Relaxed structures: HgO

In strained HgO, one O atom in 12 was replaced by N or Cl. All runs used one cell of 24 atoms, in which the atoms and the lattice normal to the strained plane relaxed.

HgO (P3221), under -0.75% of biaxial strain in the (0001) plane, relaxed in PBE+D3(BJ) (VASP):
{"group": "P3_221", "cell": {"a": 3.622, "c": 8.865}, "sites": [["Hg", "3a", 0, 0.7558, "1/3"], ["O", "3b", 0, 0.4633, "5/6"]]}

N substituting for O in HgO (P3221), under -0.75% of biaxial strain in the (0001) plane, 1 in 12, spin-polarized, relaxed in PBE+D3(BJ) (VASP):
24
Lattice="-7.2431 0 0.0315 3.6216 -6.2727 -0.0315 -0.0381 0.022 8.8571" pbc="T T T"
Hg -3.182 -5.511 0
Hg -4.991 -2.357 0.017
Hg -1.384 -2.397 0
O -0.129 -3.196 1.436
O -3.76 -3.119 1.507
O -5.556 -0.017 1.491
O -1.926 -0.001 1.494
Hg -1.377 -3.908 2.939
Hg -5.004 -3.88 2.977
Hg -6.798 -0.755 2.998
Hg -3.153 -0.773 2.965
O -2.663 -4.569 4.429
O 0.936 -4.545 4.419
O -4.442 -1.44 4.438
N -0.859 -1.445 4.429
Hg -0.896 -6.252 5.88
Hg 2.707 -6.243 5.86
Hg -2.734 -3.124 5.918
Hg 0.869 -3.095 5.892
O -0.859 -4.793 7.35
O 2.725 -4.798 7.366
O -2.742 -1.688 7.421
O 0.924 -1.647 7.363
Hg 0.416 -5.479 8.84

Cl substituting for O in HgO (P3221), under -0.75% of biaxial strain in the (0001) plane, 1 in 12, relaxed in PBE+D3(BJ) (VASP):
24
Lattice="-7.2431 0 0.0515 3.6216 -6.2727 -0.0515 -0.0636 0.0367 9.0428" pbc="T T T"
Hg -3.044 -5.272 0
Hg -1.338 -2.318 0
Hg -4.975 -2.347 0.058
O 1.711 -6.263 1.431
O -1.727 -6.026 1.404
O -3.791 -3.102 1.619
O -0.175 -3.081 1.591
Hg -6.493 -1.147 2.662
Hg -3.24 -0.753 2.916
Hg -1.444 -4.068 2.995
Hg 2.302 -4.029 3.091
O -4.626 -1.395 4.37
O -2.752 -4.693 4.521
Cl -0.886 -1.46 4.521
O 1.041 -4.667 4.673
Hg -2.865 -3.247 6.048
Hg -4.704 0.015 5.952
Hg 0.904 -3.146 6.127
Hg 2.19 -6.159 6.381
O -0.854 -4.797 7.423
O -2.644 -1.655 7.452
O -4.419 -4.472 7.638
O -6.343 -1.613 7.612
Hg 0.391 -5.446 8.985
